Crystal record: Ba4CuAuAs2 (P4/mmm)

This crystal was derived from Ba2AuP (Fm-3m) by replacing P by As, then making a 1 + 1 superlattice of Au and Cu (001) planes (on the ordered crystal's own axes).

Structure relaxed by HSE06 in the program VASP. Also run on that structure: mTASK (VASP). Relaxed separately: r2SCAN (VASP) and the machine-learned potential SevenNet-0.

Computing times, on virtual CPUs of a shared Intel Xeon server
Method | k-points | One run
HSE06 (VASP) | 3×3×2 | 3.9 min on 8 CPUs
r2SCAN (VASP) | 4×4×3 | 4.3 min on 2 CPUs
r2SCAN+D4 (VASP) | 4×4×3 | 8.6 min on 1 CPU
mTASK (VASP) | 4×4×3 | 6.8 min on 1 CPU
SevenNet-0 | n/a | under 1 s on 1 CPU
One run is the wall time to compute the 8-atom cell from scratch, at fixed geometry with those k-points, plus any analysis of its bands, orbitals and charges, which differs between methods. Semilocal runs correct the energies, forces and stresses of HSE06 (VASP) for a coarse k-mesh, and a single run's time leaves them out.

mTASK is a more strongly nonlocal form of the meta-GGA TASK, made for the gaps of low-dimensional materials. The HSE06 k-mesh is coarse, which can put its gap about 0.05 eV off.

{"space_group": "P4/mmm (No. 123)", "abc_angstrom": [5.631, 5.631, 7.977], "angles": [90, 90, 90], "sites": [["As", "1c", 0.5, 0.5, 0], ["As", "1b", 0, 0, 0.5], ["Ba", "4i", 0, 0.5, 0.2496], ["Cu", "1a", 0, 0, 0], ["Au", "1d", 0.5, 0.5, 0.5]]}

Property | Method and value
Band gap (eV) | HSE06 gives 0.65, r2SCAN gives 0.58, mTASK gives 1.14
Formation energy (eV/atom) | HSE06 gives −0.877, r2SCAN gives −0.927, SevenNet-0 gives −0.774
Volume per atom (Å³) | HSE06 gives 31.61, r2SCAN gives 31.39, SevenNet-0 gives 32.43
Bulk modulus (GPa) | SevenNet-0 gives 29
Harmonic-mean electron mass (m_e) | r2SCAN gives 0.166
Harmonic-mean hole mass (m_e) | r2SCAN gives 0.21, mTASK gives 0.24

In HSE06 the gap is indirect. Local-orbital PBEsol+D3(BJ) in the program PySCF disagrees on the band gap, giving 0.23 eV. PBEsol in the program Quantum ESPRESSO disagrees on the band gap, giving 0.29 eV.

At 0 K, SevenNet-0 finds it unstable, with imaginary vibration at the zone centre (down to 25i cm⁻¹).